Relaxed structures: HfTiVN3

One point defect at a time was put into HfTiVN3: V vacancy; Hf vacancy; Ti-on-Hf antisite. The perfect cell has 24 atoms. Its lattice was held, and the atoms relaxed.

HfTiVN3 (P3m1), relaxed in PBEsol (VASP):
{"group": "P3m1", "cell": {"a": 3.039, "c": 7.301}, "sites": [["Hf", "1b", "1/3", "2/3", 0.6619], ["N", "1a", 0, 0, 0.4838], ["N", "1b", "1/3", "2/3", 0.1712], ["N", "1c", "2/3", "1/3", 0.8439], ["Ti", "1a", 0, 0, 0.0143], ["V", "1c", "2/3", "1/3", 0.3249]]}

A neutral V vacancy in HfTiVN3 (P3m1), 24-atom cell, relaxed in PBEsol (VASP):
{"group": "P3m1", "cell": {"a": 6.077, "c": 7.301}, "sites": [["Hf", "1b", "1/3", "2/3", 0.3278], ["Hf", "3d", 0.3291, 0.1646, 0.3473], ["N", "1a", 0, 0, 0.1581], ["N", "1b", "1/3", "2/3", 0.8265], ["N", "1c", "2/3", "1/3", 0.5151], ["N", "3d", 0.1723, 0.3446, 0.5094], ["N", "3d", 0.3387, 0.1694, 0.8301], ["N", "3d", 0.5014, 0.0028, 0.1579], ["Ti", "1c", "2/3", "1/3", 0.9952], ["Ti", "3d", 0.1624, 0.3249, 0.9755], ["V", "3d", 0.5047, 0.0095, 0.6804]]}

A neutral Hf vacancy in HfTiVN3 (P3m1), 24-atom cell, spin-polarized, relaxed in PBEsol (VASP):
{"group": "P3m1", "cell": {"a": 6.077, "c": 7.301}, "sites": [["Hf", "3d", 0.0012, 0.5006, 0.3386], ["N", "1a", 0, 0, 0.8357], ["N", "1b", "1/3", "2/3", 0.5199], ["N", "1c", "2/3", "1/3", 0.158], ["N", "3d", 0.1724, 0.3449, 0.1523], ["N", "3d", 0.335, 0.1675, 0.5143], ["N", "3d", 0.5016, 0.0031, 0.8267], ["Ti", "1b", "1/3", "2/3", 0.967], ["Ti", "3d", 0.3233, 0.1616, 0.9988], ["V", "1c", "2/3", "1/3", 0.6938], ["V", "3d", 0.1496, 0.2991, 0.6652]]}

A neutral Ti-on-Hf antisite in HfTiVN3 (P3m1), 24-atom cell, relaxed in PBEsol (VASP):
{"group": "P3m1", "cell": {"a": 6.077, "c": 7.301}, "sites": [["Hf", "3d", 0.0003, 0.5002, 0.3388], ["N", "1a", 0, 0, 0.8381], ["N", "1b", "1/3", "2/3", 0.5189], ["N", "1c", "2/3", "1/3", 0.1578], ["N", "3d", 0.0029, 0.5014, 0.8251], ["N", "3d", 0.1659, 0.3318, 0.1595], ["N", "3d", 0.3303, 0.1652, 0.5105], ["Ti", "1a", 0, 0, 0.3368], ["Ti", "1b", "1/3", "2/3", 0.9758], ["Ti", "3d", 0.333, 0.1665, 0.9915], ["V", "1c", "2/3", "1/3", 0.694], ["V", "3d", 0.1518, 0.3036, 0.6674]]}
